Relaxed structures: BaFe2Al9

One point defect at a time was put into BaFe2Al9: Al vacancy (2-fold site); Al vacancy (10-fold site); Ba interstitial. The perfect cell has 24 atoms. Its lattice was held, and the atoms relaxed.

BaFe2Al9 (P6/mmm), relaxed in PBEsol (VASP):
{"group": "P6/mmm", "cell": {"a": 7.932, "c": 3.908}, "sites": [["Al", "3f", 0, 0.5, 0], ["Al", "6m", 0.2162, 0.4325, 0.5], ["Ba", "1a", 0, 0, 0], ["Fe", "2c", "1/3", "2/3", 0]]}

A neutral Al vacancy (2-fold site) in BaFe2Al9 (P6/mmm), 24-atom cell, spin-polarized, relaxed in PBEsol (VASP):
{"group": "Cmmm", "cell": {"a": 7.932, "b": 13.738, "c": 7.817}, "sites": [["Al", "2c", 0, 0.5, 0.5], ["Al", "4e", 0.25, 0.25, 0], ["Al", "4f", 0.25, 0.25, 0.5], ["Al", "8n", 0, 0.2186, 0.2497], ["Al", "16r", 0.1763, 0.3952, 0.2483], ["Ba", "2a", 0, 0, 0], ["Ba", "2d", 0, 0, 0.5], ["Fe", "4i", 0, 0.3403, 0], ["Fe", "4j", 0, 0.3341, 0.5]]}

A neutral Al vacancy (10-fold site) in BaFe2Al9 (P6/mmm), 24-atom cell, relaxed in PBEsol (VASP):
{"group": "Amm2", "cell": {"a": 7.817, "b": 7.932, "c": 13.738}, "sites": [["Al", "2a", 0, 0, 0.7831], ["Al", "2b", 0.5, 0, 0.216], ["Al", "2b", 0.5, 0, 0.784], ["Al", "4c", 0.2568, 0, 0.5013], ["Al", "4d", 0, 0.1666, 0.6057], ["Al", "4d", 0, 0.1732, 0.3901], ["Al", "4e", 0.5, 0.1739, 0.391], ["Al", "4e", 0.5, 0.1749, 0.6101], ["Al", "8f", 0.2494, 0.2475, 0.2494], ["Ba", "4c", 0.2513, 0, 0.9994], ["Fe", "4c", 0.2472, 0, 0.3363], ["Fe", "4c", 0.2477, 0, 0.6677]]}

A neutral Ba interstitial in BaFe2Al9 (P6/mmm), 24-atom cell, relaxed in PBEsol (VASP):
{"group": "P2/m", "cell": {"a": 7.932, "b": 7.817, "c": 7.932, "beta": 120.0}, "sites": [["Al", "1c", 0, 0, 0.5], ["Al", "1d", 0.5, 0, 0], ["Al", "1e", 0.5, 0.5, 0], ["Al", "1f", 0, 0.5, 0.5], ["Al", "1g", 0.5, 0, 0.5], ["Al", "1h", 0.5, 0.5, 0.5], ["Al", "4o", 0.2099, 0.2521, 0.4282], ["Al", "4o", 0.21, 0.2523, 0.7815], ["Al", "4o", 0.4611, 0.2711, 0.2306], ["Ba", "1b", 0, 0.5, 0], ["Ba", "2m", 0.1954, 0, 0.0972], ["Fe", "2m", 0.3297, 0, 0.6649], ["Fe", "2n", 0.3234, 0.5, 0.6616]]}
